Monoclinic In4HgS3 from first principles

In4HgS3 was modelled from In4HgTe3 (P2/c) by replacing Te by S.

Method
Structure relaxed by r2SCAN in the program VASP. Relaxed separately: PBEsol (VASP) and the machine-learned potential PET-MAD-S 1.6.

Computing times, on virtual CPUs of a shared Intel Xeon server
Method | k-points | One run
r2SCAN (VASP) | 4×4×4 | 3.8 min on 12 CPUs
PBEsol (VASP) | 4×4×4 | 3 min on 8 CPUs
PET-MAD-S 1.6 | n/a | under 1 s on 1 CPU
One run is the wall time to compute the 16-atom cell from scratch, at fixed geometry with those k-points, plus any analysis of its bands, orbitals and charges, which differs between methods.

The formation energy's elemental references include the S8 molecule. The density of states is a broadened average over interpolated bands, and can be 20% or more from the value at the Fermi level itself.

Structure
The crystal is monoclinic (P2/c). Its primitive cell in fractional coordinates:
a, b, c = 7.051, 8.314, 6.879 Å; α, β, γ = 90°, 109.46°, 90°
In 0.2551 0.1341 0.9868
In 0.7449 0.8659 0.0132
In 0.7449 0.1341 0.5132
In 0.2551 0.8659 0.4868
In 0.2497 0.3807 0.504
In 0.7503 0.6193 0.496
In 0.7503 0.3807 0.996
In 0.2497 0.6193 0.004
S 0 0.6243 0.25
S 0 0.3757 0.75
S 0.5 0.3864 0.25
S 0.5 0.6136 0.75
S 0.5 0.8521 0.25
S 0.5 0.1479 0.75
Hg 0 0.132 0.25
Hg 0 0.868 0.75

Properties
Property | Method and value
Formation energy (eV/atom) | r2SCAN gives −0.431, PBEsol gives −0.355, PET-MAD-S 1.6 gives −0.442
Volume per atom (Å³) | r2SCAN gives 23.76, PBEsol gives 22.95, PET-MAD-S 1.6 gives 23.67
Bulk modulus (GPa) | PET-MAD-S 1.6 gives 43
Density of states within 0.4 eV of E_F (states/eV per atom) | r2SCAN gives 0.26, PBEsol gives 0.29

It has no band gap in r2SCAN, and the states at the Fermi level are mainly In s and S p.

Stability
At 0 K, PET-MAD-S 1.6 finds no imaginary vibration in a supercell of 32 atoms.